Relaxed structures: Pt2B

In Pt2B, one Pt atom in 16 was replaced by Mg or Ti. All runs used one cell of 24 atoms, in which the atoms and the lattice relaxed.

Pt2B (P63/mmc), relaxed in MS0 (VASP):
{"group": "P6_3/mmc", "cell": {"a": 2.885, "c": 10.3}, "sites": [["B", "2c", "1/3", "2/3", 0.25], ["Pt", "4f", "1/3", "2/3", 0.6154]]}

Pt2B (P63/mmc), relaxed in HISS+SOC (our DFT code):
{"group": "P6_3/mmc", "cell": {"a": 2.898, "c": 10.317}, "sites": [["B", "2c", "1/3", "2/3", 0.25], ["Pt", "4f", "1/3", "2/3", 0.6165]]}

Mg substituting for Pt in Pt2B (P63/mmc), 1 in 16, relaxed in r2SCAN (our DFT code):
{"group": "P3m1", "cell": {"a": 5.906, "c": 10.271}, "sites": [["B", "1a", 0, 0, 0.2495], ["B", "1c", "2/3", "1/3", 0.7529], ["B", "3d", 0.1796, 0.3593, 0.7587], ["B", "3d", 0.5023, 0.0046, 0.2497], ["Mg", "1a", 0, 0, 0.589], ["Pt", "1a", 0, 0, 0.8488], ["Pt", "1c", "2/3", "1/3", 0.1198], ["Pt", "1c", "2/3", "1/3", 0.3864], ["Pt", "3d", 0.1673, 0.3346, 0.1167], ["Pt", "3d", 0.1692, 0.3384, 0.3837], ["Pt", "3d", 0.5004, 0.0009, 0.6188], ["Pt", "3d", 0.5027, 0.0054, 0.8901]]}

Mg substituting for Pt in Pt2B (P63/mmc), 1 in 16, relaxed in PBEsol (our DFT code):
{"group": "P3m1", "cell": {"a": 5.852, "c": 10.258}, "sites": [["B", "1a", 0, 0, 0.2499], ["B", "1c", "2/3", "1/3", 0.7526], ["B", "3d", 0.1791, 0.3582, 0.7583], ["B", "3d", 0.502, 0.004, 0.2495], ["Mg", "1a", 0, 0, 0.5906], ["Pt", "1a", 0, 0, 0.8536], ["Pt", "1c", "2/3", "1/3", 0.1187], ["Pt", "1c", "2/3", "1/3", 0.387], ["Pt", "3d", 0.1668, 0.3336, 0.1156], ["Pt", "3d", 0.1692, 0.3385, 0.3841], ["Pt", "3d", 0.5002, 0.0005, 0.6179], ["Pt", "3d", 0.5025, 0.005, 0.8906]]}

Mg substituting for Pt in Pt2B (P63/mmc), 1 in 16, relaxed in MS0 (VASP):
{"group": "P3m1", "cell": {"a": 5.824, "c": 10.224}, "sites": [["B", "1a", 0, 0, 0.2501], ["B", "1c", "2/3", "1/3", 0.7527], ["B", "3d", 0.1787, 0.3574, 0.7583], ["B", "3d", 0.5024, 0.0047, 0.2494], ["Mg", "1a", 0, 0, 0.5899], ["Pt", "1a", 0, 0, 0.8538], ["Pt", "1c", "2/3", "1/3", 0.1181], ["Pt", "1c", "2/3", "1/3", 0.3869], ["Pt", "3d", 0.167, 0.334, 0.1158], ["Pt", "3d", 0.1697, 0.3393, 0.384], ["Pt", "3d", 0.5004, 0.0007, 0.6177], ["Pt", "3d", 0.5026, 0.0052, 0.891]]}

Mg substituting for Pt in Pt2B (P63/mmc), 1 in 16, relaxed in HSE06 (our DFT code):
{"group": "P3m1", "cell": {"a": 5.876, "c": 10.274}, "sites": [["B", "1a", 0, 0, 0.2495], ["B", "1c", "2/3", "1/3", 0.7538], ["B", "3d", 0.1801, 0.3601, 0.7586], ["B", "3d", 0.5024, 0.0048, 0.2497], ["Mg", "1a", 0, 0, 0.5891], ["Pt", "1a", 0, 0, 0.8489], ["Pt", "1c", "2/3", "1/3", 0.1202], ["Pt", "1c", "2/3", "1/3", 0.386], ["Pt", "3d", 0.1673, 0.3346, 0.117], ["Pt", "3d", 0.1691, 0.3381, 0.3833], ["Pt", "3d", 0.5004, 0.0009, 0.6192], ["Pt", "3d", 0.5026, 0.0051, 0.8897]]}

Mg substituting for Pt in Pt2B (P63/mmc), 1 in 16, relaxed in HISS+SOC (our DFT code):
{"group": "P3m1", "cell": {"a": 5.85, "c": 10.235}, "sites": [["B", "1a", 0, 0, 0.2496], ["B", "1c", "2/3", "1/3", 0.7533], ["B", "3d", 0.1793, 0.3586, 0.7586], ["B", "3d", 0.5027, 0.0054, 0.2497], ["Mg", "1a", 0, 0, 0.5896], ["Pt", "1a", 0, 0, 0.8512], ["Pt", "1c", "2/3", "1/3", 0.1195], ["Pt", "1c", "2/3", "1/3", 0.3858], ["Pt", "3d", 0.1672, 0.3345, 0.117], ["Pt", "3d", 0.1692, 0.3385, 0.3833], ["Pt", "3d", 0.5003, 0.0007, 0.619], ["Pt", "3d", 0.5025, 0.005, 0.8894]]}

Ti substituting for Pt in Pt2B (P63/mmc), 1 in 16, relaxed in r2SCAN (our DFT code):
{"group": "P3m1", "cell": {"a": 5.929, "c": 10.191}, "sites": [["B", "1a", 0, 0, 0.2462], ["B", "1c", "2/3", "1/3", 0.7497], ["B", "3d", 0.1791, 0.3582, 0.7594], ["B", "3d", 0.504, 0.0081, 0.2485], ["Pt", "1a", 0, 0, 0.8519], ["Pt", "1c", "2/3", "1/3", 0.117], ["Pt", "1c", "2/3", "1/3", 0.3836], ["Pt", "3d", 0.0005, 0.5003, 0.6168], ["Pt", "3d", 0.1677, 0.3354, 0.3877], ["Pt", "3d", 0.1679, 0.3358, 0.1192], ["Pt", "3d", 0.5027, 0.0054, 0.889], ["Ti", "1a", 0, 0, 0.5896]]}

Ti substituting for Pt in Pt2B (P63/mmc), 1 in 16, relaxed in PBEsol (our DFT code):
{"group": "P3m1", "cell": {"a": 5.858, "c": 10.215}, "sites": [["B", "1a", 0, 0, 0.2471], ["B", "1c", "2/3", "1/3", 0.7498], ["B", "3d", 0.1775, 0.355, 0.758], ["B", "3d", 0.5035, 0.007, 0.249], ["Pt", "1a", 0, 0, 0.8577], ["Pt", "1c", "2/3", "1/3", 0.1169], ["Pt", "1c", "2/3", "1/3", 0.3851], ["Pt", "3d", 0.0008, 0.5004, 0.616], ["Pt", "3d", 0.1674, 0.3348, 0.1174], ["Pt", "3d", 0.1675, 0.335, 0.3872], ["Pt", "3d", 0.5022, 0.0045, 0.8896], ["Ti", "1a", 0, 0, 0.5917]]}

Ti substituting for Pt in Pt2B (P63/mmc), 1 in 16, relaxed in MS0 (VASP):
{"group": "P3m1", "cell": {"a": 5.836, "c": 10.181}, "sites": [["B", "1a", 0, 0, 0.2466], ["B", "1c", "2/3", "1/3", 0.7496], ["B", "3d", 0.1787, 0.3574, 0.7588], ["B", "3d", 0.5037, 0.0073, 0.2489], ["Pt", "1a", 0, 0, 0.8564], ["Pt", "1c", "2/3", "1/3", 0.1169], ["Pt", "1c", "2/3", "1/3", 0.3851], ["Pt", "3d", 0.0007, 0.5003, 0.6159], ["Pt", "3d", 0.1678, 0.3356, 0.1176], ["Pt", "3d", 0.1679, 0.3357, 0.3868], ["Pt", "3d", 0.5028, 0.0057, 0.8901], ["Ti", "1a", 0, 0, 0.591]]}

Ti substituting for Pt in Pt2B (P63/mmc), 1 in 16, relaxed in HSE06 (our DFT code):
{"group": "P3m1", "cell": {"a": 5.901, "c": 10.193}, "sites": [["B", "1a", 0, 0, 0.2445], ["B", "1c", "2/3", "1/3", 0.7524], ["B", "3d", 0.1816, 0.3632, 0.7595], ["B", "3d", 0.5043, 0.0086, 0.248], ["Pt", "1a", 0, 0, 0.8476], ["Pt", "1c", "2/3", "1/3", 0.1174], ["Pt", "1c", "2/3", "1/3", 0.3828], ["Pt", "3d", 0.1672, 0.3343, 0.3885], ["Pt", "3d", 0.168, 0.3361, 0.1202], ["Pt", "3d", 0.5012, 0.0023, 0.6173], ["Pt", "3d", 0.5025, 0.005, 0.8889], ["Ti", "1a", 0, 0, 0.5879]]}

Ti substituting for Pt in Pt2B (P63/mmc), 1 in 16, relaxed in HISS+SOC (our DFT code):
{"group": "P3m1", "cell": {"a": 5.87, "c": 10.166}, "sites": [["B", "1a", 0, 0, 0.2442], ["B", "1c", "2/3", "1/3", 0.7523], ["B", "3d", 0.1816, 0.3631, 0.7593], ["B", "3d", 0.5043, 0.0087, 0.2484], ["Pt", "1a", 0, 0, 0.8486], ["Pt", "1c", "2/3", "1/3", 0.1174], ["Pt", "1c", "2/3", "1/3", 0.3829], ["Pt", "3d", 0.1668, 0.3337, 0.3883], ["Pt", "3d", 0.1682, 0.3365, 0.1199], ["Pt", "3d", 0.5009, 0.0017, 0.6173], ["Pt", "3d", 0.5026, 0.0052, 0.8885], ["Ti", "1a", 0, 0, 0.5889]]}
